Relaxed structures: Ba2Sr3Ca4

Films of Ba2Sr3Ca4 were cut with (001) or (100) faces. Each has the bulk's composition, and bare surfaces. Indices refer to the conventional cell of the ordered crystal (C2/m). The in-plane lattice was held at the bulk's, and all atoms relaxed.

The (001) surface of Ba2Sr3Ca4 (C2/m), 8.6 Å film, relaxed in r2SCAN:
9
Lattice="5.89 0 0 -2.945 9.0444 0 0 0 18.9336" pbc="T T F"
Sr 2.945 9.042 6.281
Ca 2.945 3.164 6.554
Ca 0 5.945 6.604
Ba 2.945 0.022 9.432
Ba 0 3.029 9.502
Sr 2.945 6.048 9.467
Ca 0 6.151 12.329
Ca 2.945 8.932 12.38
Sr 2.945 3.054 12.653

The (001) surface of Ba2Sr3Ca4 (C2/m), 8.6 Å film, relaxed in PBEsol:
9
Lattice="5.7588 0 0 -2.8794 8.8011 0 0 0 18.9336" pbc="T T F"
Sr 0 0.001 6.397
Ca 2.879 3.067 6.655
Ca 0 5.792 6.703
Ba 2.879 0.032 9.436
Ba 0 2.937 9.497
Sr 2.879 5.885 9.467
Ca 0 5.978 12.231
Ca 2.879 8.703 12.279
Sr 2.879 2.968 12.537

The (100) surface of Ba2Sr3Ca4 (C2/m), 8.3 Å film, relaxed in r2SCAN:
9
Lattice="5.89 0 0 0 9.3298 0 0 0 20.4325" pbc="T T F"
Ca 2.945 4.866 6.796
Ba 0 1.928 7.195
Sr 2.945 8.491 8.439
Ca 0 5.765 9.253
Sr 2.945 2.93 10.216
Ca 0 0.095 11.179
Sr 2.945 6.699 11.994
Ba 0 3.933 13.238
Ca 2.945 0.995 13.636

The (100) surface of Ba2Sr3Ca4 (C2/m), 8.3 Å film, relaxed in PBEsol:
9
Lattice="5.7588 0 0 0 9.0411 0 0 0 20.4325" pbc="T T F"
Ca 2.879 4.695 6.832
Ba 0 1.86 7.29
Sr 2.879 8.228 8.466
Ca 0 5.576 9.277
Sr 2.879 2.839 10.216
Ca 0 0.103 11.155
Sr 2.879 6.492 11.966
Ba 0 3.819 13.142
Ca 2.879 0.984 13.601
